CsRbSe (F-43m)

CsRbSe was derived from CsRbTe (F-43m) by replacing Te by Se.

Method
We optimised the atoms and lattice with plane-wave r2SCAN in VASP, keeping the symmetry. For comparison we relaxed it with the hybrid HSE06 (VASP).

Computing times, on virtual CPUs of a shared AMD EPYC server
Method | k-points | One run
r2SCAN (VASP) | 6×6×6 | not given
MS1 (VASP) | 6×6×6 | not given
MS2 (GPAW) | 6×6×6 | 3.7 min on 4 CPUs
RS-DDH (VASP) | 3×3×3 | not given
HSE06 (VASP) | 3×3×3 | not given
RPA@r2SCAN (VASP) | n/a | not given
HSE06+BSE (VASP) | 8×8×8 | not given
One run is the wall time to compute the 3-atom cell from scratch, at fixed geometry with those k-points, plus any analysis of its bands, orbitals and charges, which differs between methods. One run of RS-DDH (VASP) leaves out the run for its permittivity. Semilocal runs correct the energies, forces and stresses of HSE06 (VASP) for a coarse k-mesh, and a single run's time leaves them out. The time of a method with +BSE in its name includes its semilocal bands and screening, but not the run whose gap it borrows. The RPA's time for a cell covers about twenty starts of its program, on the primitive cell and several k-meshes, which count as one run.

For the thermal conductivity, force constants were fitted to randomly displaced supercells, with k-meshes of their own, for the phonons' Boltzmann equation with three-phonon, four-phonon and isotope scattering. The crystal is perfect, ordered and at its 0 K volume, and conduction and scattering by electrons are left out. With r2SCAN or PBEsol, half of about 90 measured crystals came within a fifth and nine in ten within a factor of 2, not counting the softest and most anharmonic, for which no value is given. Heat that tunnels between modes is added, by Wigner's formula. Where no program gave Born charges under r2SCAN, PBEsol's were used, which in eleven tests changed a value by up to 4%. Where vibrations are sensitive to thermal motion, as here, PBEsol has typically come out a sixth too low. A random alloy can conduct several times less than an ordered one, and tens of times less if its masses differ widely. A learned potential lacks long-range dipole forces, and is typically 10 to 25% from DFT. The HSE06 k-mesh is coarse, which can put its gap about 0.05 eV off.

Properties
Property | r2SCAN | HSE06
Band gap (eV) | 2.13 | 2.62
Formation energy (eV/atom) | −1.262 | −1.157
Volume per atom (Å³) | 47.18 | 47.26
Mean lattice thermal conductivity at 300 K (W/(m K)) | 1.08 | n/a

In r2SCAN the gap is indirect; the valence edge is mainly Se p; the conduction edge is mainly Se s, Rb s and Cs s. Local-orbital LDA in the program SIESTA disagrees on the volume per atom, giving 42.12 Å³. LDA in the program Quantum ESPRESSO disagrees on the volume per atom, giving 42.16 Å³. Excitons were added by the Bethe-Salpeter equation (HSE06+BSE, in VASP), on r2SCAN bands moved rigidly to the gap of HSE06. In tests, such excitons' binding energies lay 10 to 90% above those of published calculations. The ions are held still. In a polar crystal their screening weakens the real binding, at times severalfold if it is well under 1 eV. HSE06's gap is often 1 to 3 eV too narrow in a wide-gap crystal, and about 1 eV in a thin film, which puts the excitons too low by as much, and an index up to 15% too high. In HSE06+BSE, the lowest direct exciton's binding energy is 0.58 eV and the lowest bright exciton's energy is 2.48 eV. The binding energy counts from the smallest direct gap, and that exciton is bright.

Stability
At 0 K, r2SCAN finds no imaginary vibration at the zone centre. The RPA's numerical error is about 5 meV per atom in a crystal with a clear gap and 15 in one without, or at times three times that, so it doesn't resolve smaller differences. In RPA@r2SCAN (VASP), at the r2SCAN geometry, this crystal's formation energy from the elements is −1.273 eV/atom.

Structure
Cubic, F-43m (No. 216), with a = 8.273 Å
Rb 4b (0, 0, 1/2)
Se 4c (1/4, 1/4, 1/4)
Cs 4a (0, 0, 0)